Relaxed structures: Hg2Zn2S3Te

Biaxial strain was applied to Hg2Zn2S3Te in the (11-20) plane. Positive strain is tensile. Indices refer to the conventional cell of the ordered crystal (R3m). The atoms and the rest of the lattice relaxed, so that the only stress is the imposed one.

Hg2Zn2S3Te (R3m), relaxed in SOGGA (VASP):
{"group": "R3m", "cell": {"a": 4.035, "c": 40.646}, "sites": [["Hg", "3a", 0, 0, 0.0083], ["Hg", "3a", 0, 0, 0.238], ["S", "3a", 0, 0, 0.1771], ["S", "3a", 0, 0, 0.4377], ["S", "3a", 0, 0, 0.6986], ["Te", "3a", 0, 0, 0.9404], ["Zn", "3a", 0, 0, 0.4946], ["Zn", "3a", 0, 0, 0.7552]]}

Hg2Zn2S3Te (R3m), -1% biaxial strain in the (11-20) plane, relaxed in r2SCAN (VASP):
{"group": "Cm", "cell": {"a": 7.002, "b": 4.129, "c": 13.765, "beta": 99.76}, "sites": [["Hg", "2a", 0.2658, 0.5, 0.2853], ["Hg", "2a", 0.4789, 0.5, 0.9751], ["S", "2a", 0.063, 0.5, 0.6869], ["S", "2a", 0.2947, 0, 0.9038], ["S", "2a", 0.3273, 0.5, 0.4694], ["Te", "2a", 0.0673, 0, 0.1794], ["Zn", "2a", 0.0087, 0.5, 0.5162], ["Zn", "2a", 0.2443, 0, 0.7339]]}

Hg2Zn2S3Te (R3m), -1% biaxial strain in the (11-20) plane, relaxed in PBEsol (VASP):
{"group": "Cm", "cell": {"a": 6.952, "b": 4.1, "c": 13.663, "beta": 99.77}, "sites": [["Hg", "2a", 0.2612, 0.5, 0.2854], ["Hg", "2a", 0.4837, 0.5, 0.9743], ["S", "2a", 0.0634, 0.5, 0.6874], ["S", "2a", 0.2985, 0, 0.9046], ["S", "2a", 0.3274, 0.5, 0.4693], ["Te", "2a", 0.0637, 0, 0.1791], ["Zn", "2a", 0.0082, 0.5, 0.5158], ["Zn", "2a", 0.244, 0, 0.7339]]}

Hg2Zn2S3Te (R3m), -1% biaxial strain in the (11-20) plane, relaxed in SOGGA (VASP):
{"group": "Cm", "cell": {"a": 6.919, "b": 4.082, "c": 13.61, "beta": 99.76}, "sites": [["Hg", "2a", 0.2633, 0.5, 0.2858], ["Hg", "2a", 0.4818, 0.5, 0.9743], ["S", "2a", 0.0631, 0.5, 0.6875], ["S", "2a", 0.2971, 0, 0.9045], ["S", "2a", 0.3277, 0.5, 0.4696], ["Te", "2a", 0.0654, 0, 0.179], ["Zn", "2a", 0.0082, 0.5, 0.5157], ["Zn", "2a", 0.2434, 0, 0.7336]]}

Hg2Zn2S3Te (R3m), -0.5% biaxial strain in the (11-20) plane, relaxed in r2SCAN (VASP):
{"group": "Cm", "cell": {"a": 7.037, "b": 4.107, "c": 13.835, "beta": 99.76}, "sites": [["Hg", "2a", 0.2605, 0.5, 0.2855], ["Hg", "2a", 0.4878, 0.5, 0.9755], ["S", "2a", 0.0627, 0.5, 0.6866], ["S", "2a", 0.2996, 0, 0.9036], ["S", "2a", 0.3258, 0.5, 0.4689], ["Te", "2a", 0.0611, 0, 0.1794], ["Zn", "2a", 0.008, 0.5, 0.5164], ["Zn", "2a", 0.2445, 0, 0.7341]]}

Hg2Zn2S3Te (R3m), -0.5% biaxial strain in the (11-20) plane, relaxed in PBEsol (VASP):
{"group": "Cm", "cell": {"a": 6.988, "b": 4.079, "c": 13.732, "beta": 99.77}, "sites": [["Hg", "2a", 0.2605, 0.5, 0.2855], ["Hg", "2a", 0.4884, 0.5, 0.9747], ["S", "2a", 0.0628, 0.5, 0.6871], ["S", "2a", 0.3004, 0, 0.9044], ["S", "2a", 0.3253, 0.5, 0.4689], ["Te", "2a", 0.0611, 0, 0.179], ["Zn", "2a", 0.0071, 0.5, 0.5161], ["Zn", "2a", 0.2444, 0, 0.7342]]}

Hg2Zn2S3Te (R3m), -0.5% biaxial strain in the (11-20) plane, relaxed in SOGGA (VASP):
{"group": "Cm", "cell": {"a": 6.954, "b": 4.06, "c": 13.679, "beta": 99.76}, "sites": [["Hg", "2a", 0.2607, 0.5, 0.2859], ["Hg", "2a", 0.4879, 0.5, 0.9747], ["S", "2a", 0.063, 0.5, 0.6872], ["S", "2a", 0.3002, 0, 0.9044], ["S", "2a", 0.3256, 0.5, 0.469], ["Te", "2a", 0.0612, 0, 0.1789], ["Zn", "2a", 0.0071, 0.5, 0.5159], ["Zn", "2a", 0.2443, 0, 0.734]]}

Hg2Zn2S3Te (R3m), +0.5% biaxial strain in the (11-20) plane, relaxed in r2SCAN (VASP):
{"group": "Cm", "cell": {"a": 7.108, "b": 4.06, "c": 13.974, "beta": 99.76}, "sites": [["Hg", "2a", 0.0044, 0, 0.0237], ["Hg", "2a", 0.2353, 0, 0.7143], ["S", "2a", 0.1801, 0, 0.532], ["S", "2a", 0.1978, 0.5, 0.0967], ["S", "2a", 0.4392, 0, 0.3141], ["Te", "2a", 0.4403, 0.5, 0.8209], ["Zn", "2a", 0.2559, 0.5, 0.265], ["Zn", "2a", 0.497, 0, 0.4833]]}

Hg2Zn2S3Te (R3m), +0.5% biaxial strain in the (11-20) plane, relaxed in PBEsol (VASP):
{"group": "Cm", "cell": {"a": 7.058, "b": 4.03, "c": 13.87, "beta": 99.77}, "sites": [["Hg", "2a", 0.2636, 0.5, 0.2858], ["Hg", "2a", 0.4946, 0.5, 0.9756], ["S", "2a", 0.0615, 0.5, 0.6865], ["S", "2a", 0.302, 0, 0.904], ["S", "2a", 0.3207, 0.5, 0.468], ["Te", "2a", 0.0585, 0, 0.1788], ["Zn", "2a", 0.0041, 0.5, 0.5166], ["Zn", "2a", 0.2449, 0, 0.7349]]}

Hg2Zn2S3Te (R3m), +0.5% biaxial strain in the (11-20) plane, relaxed in SOGGA (VASP):
{"group": "Cm", "cell": {"a": 7.024, "b": 4.01, "c": 13.816, "beta": 99.76}, "sites": [["Hg", "2a", 0.2647, 0.5, 0.2862], ["Hg", "2a", 0.4946, 0.5, 0.9755], ["S", "2a", 0.0611, 0.5, 0.6865], ["S", "2a", 0.3019, 0, 0.904], ["S", "2a", 0.3203, 0.5, 0.4681], ["Te", "2a", 0.0592, 0, 0.1786], ["Zn", "2a", 0.0038, 0.5, 0.5164], ["Zn", "2a", 0.2445, 0, 0.7346]]}

Hg2Zn2S3Te (R3m), +1% biaxial strain in the (11-20) plane, relaxed in r2SCAN (VASP):
{"group": "Cm", "cell": {"a": 7.144, "b": 4.041, "c": 14.043, "beta": 99.76}, "sites": [["Hg", "2a", 0.2644, 0.5, 0.2857], ["Hg", "2a", 0.4983, 0.5, 0.9764], ["S", "2a", 0.0602, 0.5, 0.6857], ["S", "2a", 0.3028, 0, 0.9032], ["S", "2a", 0.3194, 0.5, 0.4676], ["Te", "2a", 0.0578, 0, 0.1789], ["Zn", "2a", 0.0032, 0.5, 0.517], ["Zn", "2a", 0.2439, 0, 0.7354]]}

Hg2Zn2S3Te (R3m), +1% biaxial strain in the (11-20) plane, relaxed in PBEsol (VASP):
{"group": "Cm", "cell": {"a": 7.093, "b": 4.011, "c": 13.939, "beta": 99.77}, "sites": [["Hg", "2a", 0.0026, 0, 0.0241], ["Hg", "2a", 0.2358, 0, 0.7142], ["S", "2a", 0.1808, 0, 0.5324], ["S", "2a", 0.1973, 0.5, 0.0962], ["S", "2a", 0.4391, 0, 0.3138], ["Te", "2a", 0.4427, 0.5, 0.8213], ["Zn", "2a", 0.2549, 0.5, 0.2648], ["Zn", "2a", 0.4968, 0, 0.4832]]}

Hg2Zn2S3Te (R3m), +1% biaxial strain in the (11-20) plane, relaxed in SOGGA (VASP):
{"group": "Cm", "cell": {"a": 7.058, "b": 3.99, "c": 13.885, "beta": 99.76}, "sites": [["Hg", "2a", 0.002, 0, 0.0241], ["Hg", "2a", 0.2354, 0, 0.7138], ["S", "2a", 0.1811, 0, 0.5323], ["S", "2a", 0.1969, 0.5, 0.0962], ["S", "2a", 0.4396, 0, 0.3138], ["Te", "2a", 0.4426, 0.5, 0.8215], ["Zn", "2a", 0.2554, 0.5, 0.265], ["Zn", "2a", 0.4969, 0, 0.4833]]}

Hg2Zn2S3Te (R3m), +1% biaxial strain in the (11-20) plane, other dimensions held, relaxed in r2SCAN (VASP):
{"group": "Cm", "cell": {"a": 7.144, "b": 4.083, "c": 14.043, "beta": 99.76}, "sites": [["Hg", "2a", 0.0056, 0, 0.0239], ["Hg", "2a", 0.2357, 0, 0.7148], ["S", "2a", 0.1794, 0, 0.5324], ["S", "2a", 0.1985, 0.5, 0.0965], ["S", "2a", 0.4388, 0, 0.3141], ["Te", "2a", 0.4403, 0.5, 0.8208], ["Zn", "2a", 0.2554, 0.5, 0.2645], ["Zn", "2a", 0.4963, 0, 0.483]]}

Hg2Zn2S3Te (R3m), +1% biaxial strain in the (11-20) plane, other dimensions held, relaxed in PBEsol (VASP):
{"group": "Cm", "cell": {"a": 7.093, "b": 4.055, "c": 13.939, "beta": 99.77}, "sites": [["Hg", "2a", 0.006, 0, 0.0245], ["Hg", "2a", 0.2365, 0, 0.7147], ["S", "2a", 0.1791, 0, 0.5325], ["S", "2a", 0.1982, 0.5, 0.0957], ["S", "2a", 0.4385, 0, 0.3137], ["Te", "2a", 0.441, 0.5, 0.821], ["Zn", "2a", 0.255, 0.5, 0.2647], ["Zn", "2a", 0.4957, 0, 0.4833]]}

Hg2Zn2S3Te (R3m), +1% biaxial strain in the (11-20) plane, other dimensions held, relaxed in SOGGA (VASP):
{"group": "Cm", "cell": {"a": 7.058, "b": 4.035, "c": 13.885, "beta": 99.76}, "sites": [["Hg", "2a", 0.2647, 0.5, 0.2856], ["Hg", "2a", 0.4938, 0.5, 0.9755], ["S", "2a", 0.0611, 0.5, 0.6864], ["S", "2a", 0.3015, 0, 0.9043], ["S", "2a", 0.3206, 0.5, 0.4677], ["Te", "2a", 0.0597, 0, 0.1789], ["Zn", "2a", 0.004, 0.5, 0.5166], ["Zn", "2a", 0.2445, 0, 0.7351]]}
